Relaxed structures: ScGaAl2N4

A uniaxial stress strained ScGaAl2N4 along [010]. Positive strain is tensile. Indices refer to the conventional cell of the ordered crystal (Cm). On the hexagonal axes of the simpler crystal in which Ga and Sc aren't told apart, [010] is of the type <11-20>. The atoms and the rest of the lattice relaxed, so that the only stress is the imposed one.

ScGaAl2N4 (Cm), relaxed in PBE (SIESTA):
{"group": "Cm", "cell": {"a": 11.887, "b": 3.251, "c": 5.627, "beta": 118.24}, "sites": [["Al", "2a", 0.0032, 0.5, 0.1744], ["Al", "2a", 0.4984, 0.5, 0.6618], ["Ga", "2a", 0.2508, 0, 0.5861], ["N", "2a", 0.1795, 0, 0.8351], ["N", "2a", 0.1863, 0.5, 0.364], ["N", "2a", 0.4458, 0, 0.7814], ["N", "2a", 0.4484, 0.5, 0.2797], ["Sc", "2a", 0.2476, 0.5, 0.0774]]}

ScGaAl2N4 (Cm), -1.5% uniaxial strain along [010], relaxed in PBEsol (VASP):
{"group": "Cm", "cell": {"a": 11.784, "b": 3.172, "c": 5.607, "beta": 118.38}, "sites": [["Al", "2a", 0.0034, 0.5, 0.8329], ["Al", "2a", 0.498, 0.5, 0.3351], ["Ga", "2a", 0.2514, 0, 0.9154], ["N", "2a", 0.1792, 0, 0.5281], ["N", "2a", 0.1867, 0.5, 0.0082], ["N", "2a", 0.4451, 0, 0.1078], ["N", "2a", 0.4486, 0.5, 0.616], ["Sc", "2a", 0.2476, 0.5, 0.4163]]}

ScGaAl2N4 (Cm), -1.5% uniaxial strain along [010], relaxed in r2SCAN (VASP):
{"group": "Cm", "cell": {"a": 11.816, "b": 3.175, "c": 5.607, "beta": 118.32}, "sites": [["Al", "2a", 0.0017, 0, 0.6644], ["Al", "2a", 0.4962, 0, 0.1668], ["Ga", "2a", 0.2488, 0.5, 0.0851], ["N", "2a", 0.0506, 0, 0.3829], ["N", "2a", 0.0547, 0.5, 0.8916], ["N", "2a", 0.3141, 0, 0.993], ["N", "2a", 0.3218, 0.5, 0.4729], ["Sc", "2a", 0.2522, 0, 0.5833]]}

ScGaAl2N4 (Cm), -1.5% uniaxial strain along [010], relaxed in PBE (SIESTA):
{"group": "Cm", "cell": {"a": 11.93, "b": 3.202, "c": 5.651, "beta": 118.26}, "sites": [["Al", "2a", 0.0035, 0.5, 0.8328], ["Al", "2a", 0.4986, 0.5, 0.3356], ["Ga", "2a", 0.2511, 0, 0.9151], ["N", "2a", 0.179, 0, 0.5252], ["N", "2a", 0.1858, 0.5, 0.0098], ["N", "2a", 0.4454, 0, 0.1084], ["N", "2a", 0.4482, 0.5, 0.6155], ["Sc", "2a", 0.2483, 0.5, 0.4175]]}

ScGaAl2N4 (Cm), -3% uniaxial strain along [010], relaxed in PBEsol (VASP):
{"group": "Cm", "cell": {"a": 11.827, "b": 3.124, "c": 5.63, "beta": 118.36}, "sites": [["Al", "2a", 0.0038, 0.5, 0.834], ["Al", "2a", 0.4983, 0.5, 0.3358], ["Ga", "2a", 0.2516, 0, 0.9149], ["N", "2a", 0.1787, 0, 0.5292], ["N", "2a", 0.1862, 0.5, 0.0096], ["N", "2a", 0.4445, 0, 0.1059], ["N", "2a", 0.4484, 0.5, 0.6144], ["Sc", "2a", 0.2484, 0.5, 0.4161]]}

ScGaAl2N4 (Cm), -3% uniaxial strain along [010], relaxed in r2SCAN (VASP):
{"group": "Cm", "cell": {"a": 11.858, "b": 3.126, "c": 5.629, "beta": 118.31}, "sites": [["Al", "2a", 0.0014, 0, 0.6639], ["Al", "2a", 0.4959, 0, 0.1659], ["Ga", "2a", 0.2486, 0.5, 0.0855], ["N", "2a", 0.0507, 0, 0.3845], ["N", "2a", 0.0552, 0.5, 0.8934], ["N", "2a", 0.3146, 0, 0.9916], ["N", "2a", 0.3223, 0.5, 0.4718], ["Sc", "2a", 0.2513, 0, 0.5835]]}

ScGaAl2N4 (Cm), -3% uniaxial strain along [010], relaxed in PBE (SIESTA):
{"group": "Cm", "cell": {"a": 11.971, "b": 3.154, "c": 5.674, "beta": 118.25}, "sites": [["Al", "2a", 0.0039, 0.5, 0.8338], ["Al", "2a", 0.4988, 0.5, 0.3362], ["Ga", "2a", 0.2514, 0, 0.9147], ["N", "2a", 0.1785, 0, 0.5264], ["N", "2a", 0.1853, 0.5, 0.0113], ["N", "2a", 0.4449, 0, 0.1065], ["N", "2a", 0.4481, 0.5, 0.6139], ["Sc", "2a", 0.2491, 0.5, 0.4173]]}

ScGaAl2N4 (Cm), -4.5% uniaxial strain along [010], relaxed in PBEsol (VASP):
{"group": "Cm", "cell": {"a": 11.866, "b": 3.076, "c": 5.652, "beta": 118.35}, "sites": [["Al", "2a", 0.0014, 0, 0.6635], ["Al", "2a", 0.4959, 0, 0.1649], ["Ga", "2a", 0.2481, 0.5, 0.0855], ["N", "2a", 0.0518, 0, 0.3873], ["N", "2a", 0.0559, 0.5, 0.8959], ["N", "2a", 0.3143, 0, 0.9891], ["N", "2a", 0.3217, 0.5, 0.4696], ["Sc", "2a", 0.2509, 0, 0.5842]]}

ScGaAl2N4 (Cm), -4.5% uniaxial strain along [010], relaxed in r2SCAN (VASP):
{"group": "Cm", "cell": {"a": 11.897, "b": 3.078, "c": 5.65, "beta": 118.3}, "sites": [["Al", "2a", 0.0012, 0, 0.6632], ["Al", "2a", 0.4956, 0, 0.1649], ["Ga", "2a", 0.2483, 0.5, 0.0858], ["N", "2a", 0.0509, 0, 0.3862], ["N", "2a", 0.0557, 0.5, 0.8952], ["N", "2a", 0.3151, 0, 0.9902], ["N", "2a", 0.3227, 0.5, 0.4707], ["Sc", "2a", 0.2506, 0, 0.5837]]}

ScGaAl2N4 (Cm), -4.5% uniaxial strain along [010], relaxed in PBE (SIESTA):
{"group": "Cm", "cell": {"a": 12.008, "b": 3.105, "c": 5.696, "beta": 118.24}, "sites": [["Al", "2a", 0.0042, 0.5, 0.8348], ["Al", "2a", 0.4991, 0.5, 0.3368], ["Ga", "2a", 0.2517, 0, 0.9143], ["N", "2a", 0.1781, 0, 0.5275], ["N", "2a", 0.1849, 0.5, 0.0126], ["N", "2a", 0.4445, 0, 0.1047], ["N", "2a", 0.4479, 0.5, 0.6122], ["Sc", "2a", 0.2497, 0.5, 0.417]]}

ScGaAl2N4 (Cm), -4.5% uniaxial strain along [010], other dimensions held, relaxed in PBEsol (VASP):
{"group": "Cm", "cell": {"a": 11.739, "b": 3.076, "c": 5.584, "beta": 118.4}, "sites": [["Al", "2a", 0.0039, 0.5, 0.1731], ["Al", "2a", 0.4981, 0.5, 0.6604], ["Ga", "2a", 0.2523, 0, 0.5893], ["N", "2a", 0.1782, 0, 0.8264], ["N", "2a", 0.186, 0.5, 0.3621], ["N", "2a", 0.4444, 0, 0.7842], ["N", "2a", 0.4484, 0.5, 0.2831], ["Sc", "2a", 0.2487, 0.5, 0.0813]]}

ScGaAl2N4 (Cm), -4.5% uniaxial strain along [010], other dimensions held, relaxed in r2SCAN (VASP):
{"group": "Cm", "cell": {"a": 11.771, "b": 3.078, "c": 5.584, "beta": 118.31}, "sites": [["Al", "2a", 0.0042, 0.5, 0.1737], ["Al", "2a", 0.4984, 0.5, 0.6607], ["Ga", "2a", 0.2522, 0, 0.5893], ["N", "2a", 0.1772, 0, 0.8256], ["N", "2a", 0.1852, 0.5, 0.3616], ["N", "2a", 0.4446, 0, 0.7839], ["N", "2a", 0.4492, 0.5, 0.2837], ["Sc", "2a", 0.249, 0.5, 0.0815]]}

ScGaAl2N4 (Cm), -4.5% uniaxial strain along [010], other dimensions held, relaxed in PBE (SIESTA):
{"group": "Cm", "cell": {"a": 11.887, "b": 3.105, "c": 5.627, "beta": 118.23}, "sites": [["Al", "2a", 0.0041, 0.5, 0.1736], ["Al", "2a", 0.4987, 0.5, 0.6613], ["Ga", "2a", 0.2519, 0, 0.5887], ["N", "2a", 0.178, 0, 0.8291], ["N", "2a", 0.1851, 0.5, 0.3586], ["N", "2a", 0.4445, 0, 0.784], ["N", "2a", 0.4481, 0.5, 0.2831], ["Sc", "2a", 0.2496, 0.5, 0.0816]]}
